Relaxed structures: InAl3P2As2

Hydrostatic pressure was applied to InAl3P2As2. The atoms and the lattice relaxed at each pressure.

InAl3P2As2 (Pmm2), relaxed in BLYP (SIESTA):
{"group": "Pmm2", "cell": {"a": 4.115, "b": 4.13, "c": 11.706}, "sites": [["Al", "1a", 0, 0, 0.5134], ["Al", "1a", 0, 0, 0.9946], ["Al", "1d", 0.5, 0.5, 0.746], ["As", "1b", 0, 0.5, 0.3913], ["As", "1b", 0, 0.5, 0.8704], ["In", "1d", 0.5, 0.5, 0.2459], ["P", "1c", 0.5, 0, 0.1086], ["P", "1c", 0.5, 0, 0.6299]]}

InAl3P2As2 (Pmm2), at 0.5 GPa, relaxed in r2SCAN (VASP):
{"group": "Pmm2", "cell": {"a": 3.996, "b": 4.009, "c": 11.349}, "sites": [["Al", "1a", 0, 0, 0.5132], ["Al", "1a", 0, 0, 0.9949], ["Al", "1d", 0.5, 0.5, 0.7459], ["As", "1b", 0, 0.5, 0.3909], ["As", "1b", 0, 0.5, 0.8706], ["In", "1d", 0.5, 0.5, 0.2456], ["P", "1c", 0.5, 0, 0.1092], ["P", "1c", 0.5, 0, 0.6298]]}

InAl3P2As2 (Pmm2), at 0.5 GPa, relaxed in PBE (GPAW):
{"group": "Pmm2", "cell": {"a": 4.03, "b": 4.044, "c": 11.44}, "sites": [["Al", "1a", 0, 0, 0.5135], ["Al", "1a", 0, 0, 0.9952], ["Al", "1d", 0.5, 0.5, 0.7455], ["As", "1b", 0, 0.5, 0.3907], ["As", "1b", 0, 0.5, 0.8706], ["In", "1d", 0.5, 0.5, 0.2454], ["P", "1c", 0.5, 0, 0.1093], ["P", "1c", 0.5, 0, 0.6298]]}

InAl3P2As2 (Pmm2), at 0.5 GPa, relaxed in BLYP (SIESTA):
{"group": "Pmm2", "cell": {"a": 4.104, "b": 4.119, "c": 11.674}, "sites": [["Al", "1a", 0, 0, 0.5134], ["Al", "1a", 0, 0, 0.9946], ["Al", "1d", 0.5, 0.5, 0.7459], ["As", "1b", 0, 0.5, 0.3913], ["As", "1b", 0, 0.5, 0.8704], ["In", "1d", 0.5, 0.5, 0.2459], ["P", "1c", 0.5, 0, 0.1086], ["P", "1c", 0.5, 0, 0.6299]]}

InAl3P2As2 (Pmm2), at 1 GPa, relaxed in r2SCAN (VASP):
{"group": "Pmm2", "cell": {"a": 3.988, "b": 4.001, "c": 11.325}, "sites": [["Al", "1a", 0, 0, 0.5132], ["Al", "1a", 0, 0, 0.9949], ["Al", "1d", 0.5, 0.5, 0.7459], ["As", "1b", 0, 0.5, 0.3909], ["As", "1b", 0, 0.5, 0.8706], ["In", "1d", 0.5, 0.5, 0.2456], ["P", "1c", 0.5, 0, 0.1091], ["P", "1c", 0.5, 0, 0.6298]]}

InAl3P2As2 (Pmm2), at 1 GPa, relaxed in PBE (GPAW):
{"group": "Pmm2", "cell": {"a": 4.021, "b": 4.035, "c": 11.413}, "sites": [["Al", "1a", 0, 0, 0.5135], ["Al", "1a", 0, 0, 0.9952], ["Al", "1d", 0.5, 0.5, 0.7455], ["As", "1b", 0, 0.5, 0.3907], ["As", "1b", 0, 0.5, 0.8706], ["In", "1d", 0.5, 0.5, 0.2454], ["P", "1c", 0.5, 0, 0.1093], ["P", "1c", 0.5, 0, 0.6298]]}

InAl3P2As2 (Pmm2), at 1 GPa, relaxed in BLYP (SIESTA):
{"group": "Pmm2", "cell": {"a": 4.093, "b": 4.108, "c": 11.642}, "sites": [["Al", "1a", 0, 0, 0.5135], ["Al", "1a", 0, 0, 0.9946], ["Al", "1d", 0.5, 0.5, 0.7459], ["As", "1b", 0, 0.5, 0.3914], ["As", "1b", 0, 0.5, 0.8704], ["In", "1d", 0.5, 0.5, 0.2459], ["P", "1c", 0.5, 0, 0.1086], ["P", "1c", 0.5, 0, 0.6299]]}

InAl3P2As2 (Pmm2), at 1.5 GPa, relaxed in r2SCAN (VASP):
{"group": "Pmm2", "cell": {"a": 3.98, "b": 3.993, "c": 11.301}, "sites": [["Al", "1a", 0, 0, 0.5132], ["Al", "1a", 0, 0, 0.9949], ["Al", "1d", 0.5, 0.5, 0.7458], ["As", "1b", 0, 0.5, 0.391], ["As", "1b", 0, 0.5, 0.8706], ["In", "1d", 0.5, 0.5, 0.2456], ["P", "1c", 0.5, 0, 0.1091], ["P", "1c", 0.5, 0, 0.6298]]}

InAl3P2As2 (Pmm2), at 1.5 GPa, relaxed in PBE (GPAW):
{"group": "Pmm2", "cell": {"a": 4.012, "b": 4.026, "c": 11.387}, "sites": [["Al", "1a", 0, 0, 0.5135], ["Al", "1a", 0, 0, 0.9952], ["Al", "1d", 0.5, 0.5, 0.7455], ["As", "1b", 0, 0.5, 0.3908], ["As", "1b", 0, 0.5, 0.8706], ["In", "1d", 0.5, 0.5, 0.2454], ["P", "1c", 0.5, 0, 0.1093], ["P", "1c", 0.5, 0, 0.6298]]}

InAl3P2As2 (Pmm2), at 1.5 GPa, relaxed in BLYP (SIESTA):
{"group": "Pmm2", "cell": {"a": 4.083, "b": 4.098, "c": 11.611}, "sites": [["Al", "1a", 0, 0, 0.5135], ["Al", "1a", 0, 0, 0.9946], ["Al", "1d", 0.5, 0.5, 0.7459], ["As", "1b", 0, 0.5, 0.3914], ["As", "1b", 0, 0.5, 0.8704], ["In", "1d", 0.5, 0.5, 0.2458], ["P", "1c", 0.5, 0, 0.1085], ["P", "1c", 0.5, 0, 0.6299]]}
